Relaxed structures: HfTiO4

Films of HfTiO4 with (100) faces were cut to different thicknesses. Each has the bulk's composition, and bare surfaces. Indices refer to the conventional cell of the ordered crystal (Pmma). The in-plane lattice was held at the bulk's, and all atoms relaxed.

The (100) surface of HfTiO4 (Pmma), 3.9 Å film, relaxed in PBEsol (VASP):
12
Lattice="3.8719 0 0 0 10.0181 0 0 0 14.9424" pbc="T T F"
O 0 9.757 6.266
O 0 3.178 6.366
O 1.936 5.673 6.363
Hf 1.936 3.721 6.776
Ti 0 1.284 7.139
O 1.936 1.66 7.174
O 1.936 8.358 7.768
Ti 0 8.734 7.803
Hf 1.936 6.297 8.167
O 1.936 4.345 8.58
O 0 6.84 8.576
O 0 0.262 8.676

The (100) surface of HfTiO4 (Pmma), 5.8 Å film, relaxed in PBEsol (VASP):
18
Lattice="3.8719 0 0 0 10.0181 0 0 0 16.8848" pbc="T T F"
O 0 3.201 6.054
O 1.936 1.474 6.27
Ti 0 1.149 6.6
Hf 1.936 3.635 6.556
O 0 9.411 6.57
O 1.936 5.571 6.753
O 0 1.097 8.442
O 1.936 3.344 8.442
Hf 1.936 6.548 8.442
O 0 7.068 8.442
O 1.936 8.649 8.442
Ti 0 8.975 8.442
O 1.936 5.571 10.132
Ti 0 1.149 10.285
Hf 1.936 3.635 10.329
O 0 9.411 10.315
O 1.936 1.474 10.615
O 0 3.201 10.831

The (100) surface of HfTiO4 (Pmma), 7.8 Å film, relaxed in PBEsol (VASP):
24
Lattice="3.8719 0 0 0 10.0181 0 0 0 18.8273" pbc="T T F"
O 0 3.204 6.204
O 1.936 5.654 6.407
O 0 9.454 6.518
O 1.936 1.573 6.588
Hf 1.936 3.722 6.61
Ti 0 1.209 6.807
Hf 1.936 6.329 8.255
O 0 6.879 8.31
O 1.936 8.462 8.303
Ti 0 8.838 8.259
O 1.936 4.142 8.508
O 0 0.872 8.563
O 1.936 5.876 10.32
O 0 9.146 10.264
O 1.936 1.556 10.524
O 0 3.139 10.517
Ti 0 1.18 10.568
Hf 1.936 3.689 10.573
Ti 0 8.809 12.02
Hf 1.936 6.296 12.218
O 1.936 8.445 12.239
O 0 0.565 12.309
O 1.936 4.364 12.42
O 0 6.814 12.623
